Relaxed structures: Nb7Rh

One point defect at a time was put into Nb7Rh: Rh-on-Nb antisite (site 1 of 3); Rh vacancy; H interstitial. The perfect cell has 32 atoms. Its lattice was held, and the atoms relaxed.

A neutral Rh-on-Nb antisite (site 1 of 3) in Nb7Rh (R-3m), 32-atom cell, relaxed in r2SCAN:
{"group": "R3m", "cell": {"a": 9.271, "c": 22.408}, "sites": [["Nb", "3a", 0, 0, 0.4366], ["Nb", "3a", 0, 0, 0.5624], ["Nb", "3a", 0, 0, 0.9369], ["Nb", "9b", 0.0004, 0.5002, 0.4376], ["Nb", "9b", 0.0019, 0.5009, 0.6876], ["Nb", "9b", 0.0029, 0.5015, 0.8123], ["Nb", "9b", 0.0049, 0.5024, 0.9379], ["Nb", "9b", 0.1667, 0.3334, 0.6456], ["Nb", "9b", 0.1667, 0.3335, 0.5206], ["Nb", "9b", 0.1693, 0.3386, 0.8963], ["Nb", "9b", 0.1694, 0.3388, 0.3958], ["Rh", "3a", 0, 0, 0.0599], ["Rh", "3a", 0, 0, 0.1873], ["Rh", "3a", 0, 0, 0.3166], ["Rh", "3a", 0, 0, 0.6833], ["Rh", "3a", 0, 0, 0.8158]]}

A neutral Rh-on-Nb antisite (site 1 of 3) in Nb7Rh (R-3m), 32-atom cell, relaxed in PBEsol:
{"group": "R3m", "cell": {"a": 9.187, "c": 22.239}, "sites": [["Nb", "3a", 0, 0, 0.4368], ["Nb", "3a", 0, 0, 0.5622], ["Nb", "3a", 0, 0, 0.9371], ["Nb", "9b", 0.0003, 0.5001, 0.4376], ["Nb", "9b", 0.0016, 0.5008, 0.6876], ["Nb", "9b", 0.003, 0.5015, 0.8122], ["Nb", "9b", 0.0042, 0.5021, 0.9378], ["Nb", "9b", 0.1667, 0.3335, 0.5206], ["Nb", "9b", 0.1672, 0.3344, 0.6457], ["Nb", "9b", 0.1687, 0.3374, 0.8962], ["Nb", "9b", 0.169, 0.338, 0.3957], ["Rh", "3a", 0, 0, 0.0607], ["Rh", "3a", 0, 0, 0.1876], ["Rh", "3a", 0, 0, 0.3162], ["Rh", "3a", 0, 0, 0.6834], ["Rh", "3a", 0, 0, 0.8151]]}

A neutral Rh vacancy in Nb7Rh (R-3m), 32-atom cell, relaxed in r2SCAN:
{"group": "R3m", "cell": {"a": 9.271, "c": 22.408}, "sites": [["Nb", "3a", 0, 0, 0.0689], ["Nb", "3a", 0, 0, 0.4357], ["Nb", "3a", 0, 0, 0.561], ["Nb", "3a", 0, 0, 0.9364], ["Nb", "9b", 0.001, 0.5005, 0.1877], ["Nb", "9b", 0.0016, 0.5008, 0.6874], ["Nb", "9b", 0.0027, 0.5013, 0.939], ["Nb", "9b", 0.0073, 0.5037, 0.8132], ["Nb", "9b", 0.0128, 0.5064, 0.4362], ["Nb", "9b", 0.1689, 0.3378, 0.396], ["Nb", "9b", 0.1693, 0.3385, 0.6447], ["Nb", "9b", 0.1739, 0.3477, 0.8953], ["Rh", "3a", 0, 0, 0.3162], ["Rh", "3a", 0, 0, 0.6827], ["Rh", "3a", 0, 0, 0.8164]]}

A neutral Rh vacancy in Nb7Rh (R-3m), 32-atom cell, relaxed in PBEsol:
{"group": "R3m", "cell": {"a": 9.187, "c": 22.239}, "sites": [["Nb", "3a", 0, 0, 0.0685], ["Nb", "3a", 0, 0, 0.4361], ["Nb", "3a", 0, 0, 0.561], ["Nb", "3a", 0, 0, 0.9366], ["Nb", "9b", 0.0007, 0.5004, 0.1876], ["Nb", "9b", 0.0015, 0.5008, 0.6875], ["Nb", "9b", 0.0019, 0.501, 0.9388], ["Nb", "9b", 0.0062, 0.5031, 0.8133], ["Nb", "9b", 0.0113, 0.5057, 0.4363], ["Nb", "9b", 0.1686, 0.3371, 0.3959], ["Nb", "9b", 0.1692, 0.3385, 0.6449], ["Nb", "9b", 0.1732, 0.3464, 0.8954], ["Rh", "3a", 0, 0, 0.3158], ["Rh", "3a", 0, 0, 0.6829], ["Rh", "3a", 0, 0, 0.8157]]}

A neutral H interstitial in Nb7Rh (R-3m), 32-atom cell, relaxed in r2SCAN:
33
Lattice="4.6353 -2.6762 7.4693 -4.6353 -2.6762 7.4693 0 -5.3523 -7.4693" pbc="T T T"
Nb 0.056 -5.36 -6.066
Rh 0.055 -5.364 -3.368
Nb 2.344 -6.674 -2.353
Nb -2.245 -6.647 -2.407
Nb 0.046 -2.733 -2.352
Rh 0.059 -5.344 -0.396
Nb -2.284 -6.672 0.504
Nb 2.381 -6.698 0.454
Nb 0.043 -2.69 0.46
Nb 0.053 -8.078 1.391
Nb -2.307 -3.992 1.391
Nb 2.412 -4.008 1.382
Nb 0.054 -5.359 2.311
Nb 2.367 -6.693 3.245
Nb -2.267 -6.688 3.269
Nb 0.061 -2.693 3.255
Nb 0.044 -8.023 4.18
Nb -2.262 -4.024 4.184
Nb 2.373 -4.027 4.187
Nb 0.056 -5.364 5.132
Nb 0.106 -2.656 6.049
Nb -2.308 -6.731 6.062
Nb 2.407 -6.725 6.053
H -1.705 -2.366 6.506
Nb 0.058 -8.039 6.993
Nb -2.291 -4.081 7.001
Nb 2.385 -4.022 6.987
Rh 0.059 -5.366 7.84
Nb 0.056 -7.983 9.802
Nb -2.226 -4.052 9.796
Nb 2.327 -4.042 9.776
Rh 0.048 -5.356 10.803
Nb 0.045 -5.361 13.51

A neutral H interstitial in Nb7Rh (R-3m), 32-atom cell, relaxed in PBEsol:
33
Lattice="4.5936 -2.6521 7.413 -4.5936 -2.6521 7.413 0 -5.3043 -7.413" pbc="T T T"
Nb 0.055 -5.312 -6.025
Rh 0.055 -5.315 -3.337
Nb -2.232 -6.587 -2.392
Nb 2.33 -6.619 -2.336
Nb 0.047 -2.701 -2.333
Rh 0.057 -5.299 -0.399
Nb 2.36 -6.638 0.449
Nb -2.264 -6.61 0.5
Nb 0.042 -2.667 0.456
Nb 0.05 -7.998 1.377
Nb -2.279 -3.959 1.382
Nb 2.384 -3.977 1.373
Nb 0.053 -5.311 2.298
Nb -2.246 -6.628 3.246
Nb 2.346 -6.632 3.221
Nb 0.061 -2.668 3.231
Nb 0.043 -7.95 4.147
Nb -2.24 -3.986 4.155
Nb 2.354 -3.991 4.155
Nb 0.057 -5.315 5.09
Nb -2.281 -6.669 6.016
Nb 2.379 -6.66 6.008
Nb 0.107 -2.637 6.003
H -1.697 -2.348 6.453
Nb 0.057 -7.966 6.94
Nb 2.364 -3.985 6.935
Nb -2.27 -4.05 6.952
Rh 0.058 -5.318 7.787
Nb 0.056 -7.919 9.728
Nb -2.213 -4.012 9.723
Nb 2.312 -4.002 9.701
Rh 0.049 -5.308 10.716
Nb 0.048 -5.313 13.414
